Relaxed structures: TiS

In TiS, one S atom in 27 was replaced by P or Cl. All runs used one cell of 54 atoms, in which the atoms and the lattice relaxed.

TiS (P-6m2), relaxed in r2SCAN+D3(BJ):
{"group": "P-6m2", "cell": {"a": 3.242, "c": 3.197}, "sites": [["S", "1b", 0, 0, 0.5], ["Ti", "1c", "1/3", "2/3", 0]]}

P substituting for S in TiS (P-6m2), 1 in 27, relaxed in r2SCAN:
{"group": "P-6m2", "cell": {"a": 9.801, "c": 9.647}, "sites": [["P", "1b", 0, 0, 0.5], ["S", "1d", "1/3", "2/3", 0.5], ["S", "1f", "2/3", "1/3", 0.5], ["S", "2g", 0, 0, 0.1662], ["S", "2h", "1/3", "2/3", 0.1667], ["S", "2i", "2/3", "1/3", 0.1667], ["S", "6m", 0.3333, 0.0001, 0.5], ["S", "12o", 0.0001, 0.3334, 0.1665], ["Ti", "3j", 0.222, 0.111, 0], ["Ti", "3j", 0.2223, 0.4447, 0], ["Ti", "3j", 0.5555, 0.1109, 0], ["Ti", "6n", 0.2219, 0.1109, 0.3338], ["Ti", "6n", 0.2223, 0.4445, 0.3333], ["Ti", "6n", 0.5555, 0.111, 0.3335]]}

P substituting for S in TiS (P-6m2), 1 in 27, relaxed in PBEsol:
{"group": "P-6m2", "cell": {"a": 9.667, "c": 9.567}, "sites": [["P", "1c", "1/3", "2/3", 0], ["S", "1a", 0, 0, 0], ["S", "1e", "2/3", "1/3", 0], ["S", "2g", 0, 0, 0.3332], ["S", "2h", "1/3", "2/3", 0.3335], ["S", "2i", "2/3", "1/3", 0.3333], ["S", "6l", 0.0003, 0.3336, 0], ["S", "12o", 0.3335, 0.0001, 0.3336], ["Ti", "3k", 0.2223, 0.4446, 0.5], ["Ti", "3k", 0.2223, 0.1112, 0.5], ["Ti", "3k", 0.5557, 0.1114, 0.5], ["Ti", "6n", 0.2221, 0.4443, 0.1667], ["Ti", "6n", 0.2224, 0.1112, 0.1665], ["Ti", "6n", 0.5556, 0.1112, 0.1667]]}

P substituting for S in TiS (P-6m2), 1 in 27, relaxed in r2SCAN+D3(BJ):
{"group": "P-6m2", "cell": {"a": 9.728, "c": 9.603}, "sites": [["P", "1f", "2/3", "1/3", 0.5], ["S", "1b", 0, 0, 0.5], ["S", "1d", "1/3", "2/3", 0.5], ["S", "2g", 0, 0, 0.1668], ["S", "2h", "1/3", "2/3", 0.1667], ["S", "2i", "2/3", "1/3", 0.1663], ["S", "6m", 0.3334, 0.0001, 0.5], ["S", "12o", 0, 0.3334, 0.1665], ["Ti", "3j", 0.1112, 0.2224, 0], ["Ti", "3j", 0.1113, 0.5557, 0], ["Ti", "3j", 0.4446, 0.2223, 0], ["Ti", "6n", 0.1112, 0.2224, 0.3335], ["Ti", "6n", 0.1112, 0.5556, 0.3333], ["Ti", "6n", 0.4447, 0.2223, 0.3337]]}

Cl substituting for S in TiS (P-6m2), 1 in 27, relaxed in r2SCAN:
{"group": "P-6m2", "cell": {"a": 9.804, "c": 9.636}, "sites": [["Cl", "1d", "1/3", "2/3", 0.5], ["S", "1b", 0, 0, 0.5], ["S", "1f", "2/3", "1/3", 0.5], ["S", "2g", 0, 0, 0.1664], ["S", "2h", "1/3", "2/3", 0.1681], ["S", "2i", "2/3", "1/3", 0.1668], ["S", "6m", 0.0007, 0.3336, 0.5], ["S", "12o", 0.3334, 0.0007, 0.1662], ["Ti", "3j", 0.222, 0.111, 0], ["Ti", "3j", 0.2222, 0.4445, 0], ["Ti", "3j", 0.5556, 0.1113, 0], ["Ti", "6n", 0.2202, 0.4403, 0.3302], ["Ti", "6n", 0.2221, 0.111, 0.3332], ["Ti", "6n", 0.5554, 0.1108, 0.3333]]}

Cl substituting for S in TiS (P-6m2), 1 in 27, relaxed in PBEsol:
{"group": "P-6m2", "cell": {"a": 9.665, "c": 9.556}, "sites": [["Cl", "1b", 0, 0, 0.5], ["S", "1d", "1/3", "2/3", 0.5], ["S", "1f", "2/3", "1/3", 0.5], ["S", "2g", 0, 0, 0.1677], ["S", "2h", "1/3", "2/3", 0.1669], ["S", "2i", "2/3", "1/3", 0.1664], ["S", "6m", 0.3334, 0.0004, 0.5], ["S", "12o", 0.0001, 0.3339, 0.1663], ["Ti", "3j", 0.2222, 0.1111, 0], ["Ti", "3j", 0.2223, 0.4446, 0], ["Ti", "3j", 0.5557, 0.1113, 0], ["Ti", "6n", 0.222, 0.4441, 0.3334], ["Ti", "6n", 0.2254, 0.1127, 0.331], ["Ti", "6n", 0.5557, 0.1113, 0.3331]]}

Cl substituting for S in TiS (P-6m2), 1 in 27, relaxed in r2SCAN+D3(BJ):
{"group": "P-6m2", "cell": {"a": 9.731, "c": 9.592}, "sites": [["Cl", "1b", 0, 0, 0.5], ["S", "1d", "1/3", "2/3", 0.5], ["S", "1f", "2/3", "1/3", 0.5], ["S", "2g", 0, 0, 0.168], ["S", "2h", "1/3", "2/3", 0.1668], ["S", "2i", "2/3", "1/3", 0.1664], ["S", "6m", 0.3331, 0.0004, 0.5], ["S", "12o", 0.0001, 0.3339, 0.1663], ["Ti", "3j", 0.2222, 0.1111, 0], ["Ti", "3j", 0.2223, 0.4446, 0], ["Ti", "3j", 0.5557, 0.1114, 0], ["Ti", "6n", 0.222, 0.4441, 0.3333], ["Ti", "6n", 0.2259, 0.1129, 0.3305], ["Ti", "6n", 0.5556, 0.1112, 0.3332]]}
